Crystal record: ErGdMn12P7 (P-6)

The starting structure is that of Er2Mn12P7 (P-6), with the Er on one of its sites replaced by Gd.

VASP relaxed the atoms and the lattice in PBE+U, with PBE PAW potentials (P, Mn_pv, Gd, Er_3), a 520 eV cutoff, Gaussian smearing of 0.1 eV, U = 6 eV on Gd f and 3×3×7 k-points along the computed cell's own vectors. The spins are collinear and spin–orbit coupling is left out, so no moment has an orbital part. An atom's moment is the part within a sphere round it, so the atoms' moments needn't add up to the cell's. In a test, such moments on V to Ni lay typically 0.2 to 0.4 μB from measured ordered moments. In a test, a search of spin orders like the one below ended with antiparallel spins for three in four known antiferromagnets, and with parallel ones for seven in eight ferromagnets.

Computing times, on virtual CPUs of a shared Intel Xeon server
Method | k-points | Work | Runs | Total CPU time
PBE+U (VASP) | 3×3×7 | 1 cell of 21 atoms, relaxed | 6 | 6.1 h
A total includes any relaxation, mostly from another method's geometry, and further runs for band edges, spin states, other properties or references, whose cells and meshes can differ.

The 4f electrons of Er are frozen in the core, as in Er³⁺, so no computed moment includes theirs. By Hund's rules the free ion has 9 μB, from spin and orbit together, and a crystal's field can lower that. The PBE+U formation energy is against the pure elements, each relaxed by the same method, and has no fitted corrections. In a test on known compounds, such values lay typically 0.05 eV per atom from measured enthalpies, and over 0.18 in one case of ten. It doesn't show whether the crystal is stable against other compounds.

Property | Method and value
Net spin moment of the 21-atom cell, without the 4f electrons of Er | PBE+U gives 8.91 μB
Formation energy | PBE+U gives −0.702 eV/atom
Volume | PBE+U gives 12.80 Å³ per atom

In PBE+U the state given has antiparallel spins that don't cancel, and no gap or one of under 0.1 eV. Its spins started with sizes of 4 μB on Mn and 7 μB on Gd. The crystal was first relaxed from a start with the spin of Gd opposed to those of the 3d metals, and two other patterns of signs were then tried at that geometry. The first state is the one given. The nearest other had antiparallel spins that don't cancel, with a net moment of 22.91 μB for this cell, and lay 6 meV per atom of Gd or Mn above it. So small a difference leaves the true order open. The relaxation kept the symmetry of the atoms and their starting spins. Any distortions of under 0.02 Å were then averaged out.

The crystal is hexagonal, P-6 (No. 174), with a = 9.287 Å, c = 3.600 Å. These and the sites are of the conventional cell, and the computed one has 21 atoms.

Element | Site | Position | Spin moment in PBE+U, without the 4f electrons of Er (μB)
P | 3j | 0.6246, 0.0760, 0 | −0.05
P | 3k | 0.0534, 0.2576, 1/2 | −0.04
P | 1c | 1/3, 2/3, 0 | −0.02
Mn | 3j | 0.3805, 0.0900, 0 | 1.60
Mn | 3j | 0.2135, 0.3905, 0 | −0.44
Mn | 3k | 0.2878, 0.2279, 1/2 | 1.74
Mn | 3k | 0.1056, 0.5423, 1/2 | 2.54
Gd | 1f | 2/3, 1/3, 1/2 | −6.92
Er | 1a | 0, 0, 0 | −0.08